Relaxed structures: NiAs

Films of NiAs with (10-10) faces were cut to different thicknesses. Each has the bulk's composition, and bare surfaces. The in-plane lattice was held at the bulk's, and all atoms relaxed.

The (10-10) surface of NiAs (P63/mmc), 6.3 Å film, relaxed in PBE (GPAW):
8
Lattice="3.6486 0 0 0 5.0468 0 0 0 18.2652" pbc="T T F"
As 0 1.262 6.614
Ni 1.824 0.038 7.679
Ni 1.824 2.485 7.679
As 0 3.785 8.441
As 1.824 1.262 9.824
Ni 0 2.562 10.586
Ni 0 5.009 10.586
As 1.824 3.785 11.651

The (10-10) surface of NiAs (P63/mmc), 6.3 Å film, relaxed in LDA (CP2K):
8
Lattice="3.5845 0 0 0 4.8577 0 0 0 18.2652" pbc="T T F"
As 0 1.214 6.656
Ni 1.792 0.031 7.701
Ni 1.792 2.398 7.701
As 0 3.643 8.465
As 1.792 1.214 9.8
Ni 0 2.46 10.564
Ni 0 4.827 10.564
As 1.792 3.643 11.609

The (10-10) surface of NiAs (P63/mmc), 9.5 Å film, relaxed in PBE (GPAW):
12
Lattice="3.6486 0 0 0 5.0468 0 0 0 21.4242" pbc="T T F"
As 0 1.262 6.661
Ni 1.824 0.036 7.691
Ni 1.824 2.487 7.691
As 0 3.785 8.499
As 1.824 1.262 9.75
Ni 0 0 10.712
Ni 0 2.523 10.712
As 1.824 3.785 11.675
As 0 1.262 12.925
Ni 1.824 2.56 13.733
Ni 1.824 5.011 13.733
As 0 3.785 14.764

The (10-10) surface of NiAs (P63/mmc), 9.5 Å film, relaxed in LDA (CP2K):
12
Lattice="3.5845 0 0 0 4.8577 0 0 0 21.4242" pbc="T T F"
As 0 1.214 6.728
Ni 1.792 0.028 7.746
Ni 1.792 2.401 7.746
As 0 3.643 8.546
As 1.792 1.214 9.766
Ni 0 0 10.712
Ni 0 2.429 10.712
As 1.792 3.643 11.659
As 0 1.214 12.878
Ni 1.792 2.457 13.679
Ni 1.792 4.829 13.679
As 0 3.643 14.696

The (10-10) surface of NiAs (P63/mmc), 12.6 Å film, relaxed in PBE (GPAW):
16
Lattice="3.6486 0 0 0 5.0468 0 0 0 24.5833" pbc="T T F"
As 0 1.262 6.641
Ni 1.824 0.031 7.693
Ni 1.824 2.493 7.693
As 0 3.785 8.515
As 1.824 1.262 9.741
Ni 0 2.529 10.733
Ni 0 5.041 10.733
As 1.824 3.785 11.753
As 0 1.262 12.83
Ni 1.824 0.005 13.85
Ni 1.824 2.518 13.85
As 0 3.785 14.843
As 1.824 1.262 16.069
Ni 0 2.554 16.891
Ni 0 5.016 16.891
As 1.824 3.785 17.942

The (10-10) surface of NiAs (P63/mmc), 12.6 Å film, relaxed in LDA (CP2K):
16
Lattice="3.5845 0 0 0 4.8577 0 0 0 24.5833" pbc="T T F"
As 0 1.214 6.735
Ni 1.792 0.023 7.769
Ni 1.792 2.406 7.769
As 0 3.643 8.59
As 1.792 1.214 9.781
Ni 0 2.434 10.755
Ni 0 4.853 10.755
As 1.792 3.643 11.761
As 0 1.214 12.823
Ni 1.792 0.005 13.828
Ni 1.792 2.424 13.828
As 0 3.643 14.802
As 1.792 1.214 15.994
Ni 0 2.452 16.814
Ni 0 4.834 16.814
As 1.792 3.643 17.848
